La4AgIn (P4/mmm)

The starting structure is a calculated one from the Alexandria database (agm005860586).

We optimised the atoms and lattice with plane-wave r2SCAN in our DFT code, keeping the symmetry. We then ran the hybrid HSE06 (our DFT code) and OFR2 (VASP) on the result. For comparison we relaxed it with PBEsol (our DFT code).

Computing times, on virtual CPUs of a shared AMD EPYC server
Method | k-points | One run
r2SCAN (our DFT code) | 10×10×4 | 55 s on 1 CPU
r2SCAN (VASP) | 10×10×4 | not given
PBEsol (our DFT code) | 10×10×4 | 36 s on 1 CPU
OFR2 (VASP) | 10×10×4 | not given
r2SCAN+D3(BJ)-ATM (our DFT code) | 10×10×4 | 60 s on 1 CPU
HSE06 (our DFT code) | 10×10×4 | 53 s on 8 CPUs
HSEsol (our DFT code) | 10×10×4 | 50 s on 8 CPUs
One run is the wall time to compute the 6-atom cell from scratch, at fixed geometry with those k-points, plus any analysis of its bands, orbitals and charges, which differs between methods.

HSE06 tends to make a metal's bands too wide and its moments too large, so a GGA is often nearer to measurement. OFR2 is an orbital-free form of r2SCAN, made for metals, which takes the density's Laplacian in place of the kinetic energy density. The density of states is a broadened average over interpolated bands, and can be 20% or more from the value at the Fermi level itself.

Property | Method and value
Formation energy (eV/atom) | r2SCAN gives −0.269, PBEsol gives −0.225
Volume per atom (Å³) | r2SCAN gives 31.46, PBEsol gives 29.26
Bulk modulus (GPa) | PBEsol gives 33
Density of states at E_F (states/eV per atom) | r2SCAN gives 1.17, HSE06 gives 0.94, PBEsol gives 1.11, OFR2 gives 1.29
Shear modulus (GPa) | PBEsol gives 15
Debye temperature from elasticity (K) | PBEsol gives 156
Highest phonon at Γ (cm⁻¹) | PBEsol gives 115

It has no band gap in r2SCAN, and the states at the Fermi level are mainly La d. It has none in HSE06 or HSEsol either. The machine-learned potential PET-MAD-S 1.6 has no result, as it relaxes the parent to another structure.

At 0 K, PBEsol finds no imaginary vibration at the zone centre.

The crystal is tetragonal (P4/mmm). Its primitive cell in JSON:
{"lattice_angstrom": [[3.9709, 0.0, 0.0], [0.0, 3.9709, 0.0], [0.0, 0.0, 11.9718]], "species": ["Ag", "In", "La", "La", "La", "La"], "fractional": [[0.0, 0.0, 0.0], [0.5, 0.5, 0.5], [0.0, 0.0, 0.3411], [0.0, 0.0, 0.6589], [0.5, 0.5, 0.1479], [0.5, 0.5, 0.8521]]}